Computed properties of Hg2Zn3TeS2Se2 (Pm)

This crystal was modelled from Cd2Zn3S3Se2 (R3m; itself made from ZnS by substitution) by replacing Cd by Hg, then replacing 33.3% of the S by Te in an ordered pattern.

Method
PBE: plane-wave DFT (VASP), gave the structure
PET-OMat-S: machine-learned potential, relaxed for itself

Computing times, on virtual CPUs of a shared server
Method | k-points | One run
PBE (VASP) | 5×3×1 | 4.5 min on 2 CPUs
r2SCAN (VASP) | 5×3×1 | 34 min on 4 CPUs
PET-OMat-S | n/a | under 1 s on 1 CPU
One run is the wall time to compute the 20-atom cell from scratch, at fixed geometry with those k-points, plus any analysis of its bands, orbitals and charges, which differs between methods.

The formation energy's elemental references include the S8 molecule.

Properties
Property | PBE | PET-OMat-S
Formation energy (eV/atom) | −0.423 | −0.433
Volume per atom (Å³) | 25.98 | 26.00

It has no band gap in PBE.

Stability
At 0 K, PET-OMat-S finds a vibration that is very soft or unstable. Its PBE energy of mixing from Hg2Zn3S3Se2 and Hg2Zn3Te3Se2 in the R3m structure is +13 meV/atom.

Structure
The crystal is monoclinic (Pm). Its primitive cell in POSCAR format:
Hg2Zn3TeS2Se2
1.0
-2.0801 3.6028 0
-6.249 -3.6079 -0.005
2.0933 1.2086 17.3083
Te S Zn Se Hg
2 4 6 4 4
Direct
0.5 0.0093 0.534
0.5 0.5524 0.1598
0 0.5079 0.529
0 0.7833 0.3475
0.5 0.2824 0.3495
0 0.0597 0.1693
0 0.2672 0.7956
0.5 0.769 0.8038
0.5 0.9599 0.3816
0 0.4639 0.3911
0 0.758 0.2114
0.5 0.2227 0.213
0 0.3009 0.9384
0.5 0.8265 0.9469
0 0.9149 0.7571
0.5 0.4243 0.7519
0 0.8406 0.6054
0.5 0.3847 0.5962
0 0.0069 0.0203
0.5 0.499 0.9982